Cubic BaSiH6 from first principles

This crystal was built from BaSiF6 (Fm-3m) by replacing F by H.

How was it computed?
Structure relaxed by HSE06 in our DFT code. Also run on that structure: LDA+SOC (GPAW). Relaxed separately: r2SCAN (our DFT code).

Computing times, on virtual CPUs of a shared AMD EPYC server
Method | k-points | One run
HSE06 (our DFT code) | 6×6×6 | 29 s on 2 CPUs
HSE06 (VASP) | 3×3×3 | not given
r2SCAN (our DFT code) | 6×6×6 | 18 s on 1 CPU
LDA+SOC (GPAW) | 6×6×6 | not given
rSCAN (Quantum ESPRESSO) | 6×6×6 | not given
MGGAC (VASP) | 6×6×6 | not given
RS-DDH (our DFT code) | 3×3×3 | 13 s on 1 CPU
HSE06+BSE (VASP) | 5×5×5 | not given
One run is the wall time to compute the 8-atom cell from scratch, at fixed geometry with those k-points, plus any analysis of its bands, orbitals and charges, which differs between methods. One run of RS-DDH (our DFT code) leaves out the run for its permittivity. Semilocal runs correct the energies, forces and stresses of HSE06 (VASP) for a coarse k-mesh, and a single run's time leaves them out. The time of a method with +BSE in its name includes its semilocal bands and screening, but not the run whose gap it borrows.

A machine-learned potential finds that this structure, once disturbed, distorts and gains at least 131 meV per atom.

Where are the atoms?
The crystal is cubic (Fm-3m). Its primitive cell in extended XYZ format, in Å:
8
Lattice="0 4.1007 4.1007 4.1007 0 4.1007 4.1007 4.1007 0" pbc="T T T"
H 2.513 4.101 4.101
H 5.688 4.101 4.101
H 4.101 2.513 4.101
H 4.101 5.688 4.101
H 4.101 4.101 2.513
H 4.101 4.101 5.688
Si 4.101 4.101 4.101
Ba 0 0 0

Ba has 6 H at 2.51 Å; Si has 6 H at 1.59 Å.

What does the calculation predict?
Band gap (eV): HSE06 gives 3.18, r2SCAN gives 2.57, LDA+SOC gives 1.58
Formation energy (eV/atom): HSE06 gives −0.129, r2SCAN gives −0.134
Volume per atom (Å³): HSE06 gives 17.24, r2SCAN gives 17.28
Harmonic-mean electron mass (m_e): HSE06 gives 0.417, r2SCAN gives 0.427

In HSE06 the gap is indirect; the conduction edge is mainly Si s and Ba s. The hybrid RS-DDH in our DFT code disagrees on the band gap, giving 4.52 eV. Excitons were added by the Bethe-Salpeter equation (HSE06+BSE, in VASP), on r2SCAN bands moved rigidly to the gap of HSE06. In tests, such excitons' binding energies lay 10 to 90% above those of published calculations. The ions are held still. In a polar crystal their screening weakens the real binding, at times severalfold if it is well under 1 eV. The equation's k-mesh and limited bands can put its refractive index 5% off, or 10% near the absorption edge. HSE06's gap is often 1 to 3 eV too narrow in a wide-gap crystal, and about 1 eV in a thin film, which puts the excitons too low by as much, and an index up to 15% too high. In HSE06+BSE, the lowest direct exciton's binding energy is 1.27 eV and the mean refractive index at 589 nm is 1.97. The binding energy counts from the smallest direct gap, and that exciton is dark or weak. The cohesive energies that follow leave out zero-point motion and spin-orbit coupling. Auxiliary-field quantum Monte Carlo (AFQMC, in our DFT code with VASP) gives a cohesive energy of 2.71 ± 0.05 eV/atom at the HSE06 geometry, while PBEsol gives 2.72, r2SCAN gives 2.72, Hartree-Fock gives 2.00 and the RPA on Hartree-Fock's orbitals gives 2.56.

What is known of its stability?
At 0 K, PBEsol in our DFT code finds it unstable, with imaginary vibration at the zone centre (down to 254i cm⁻¹).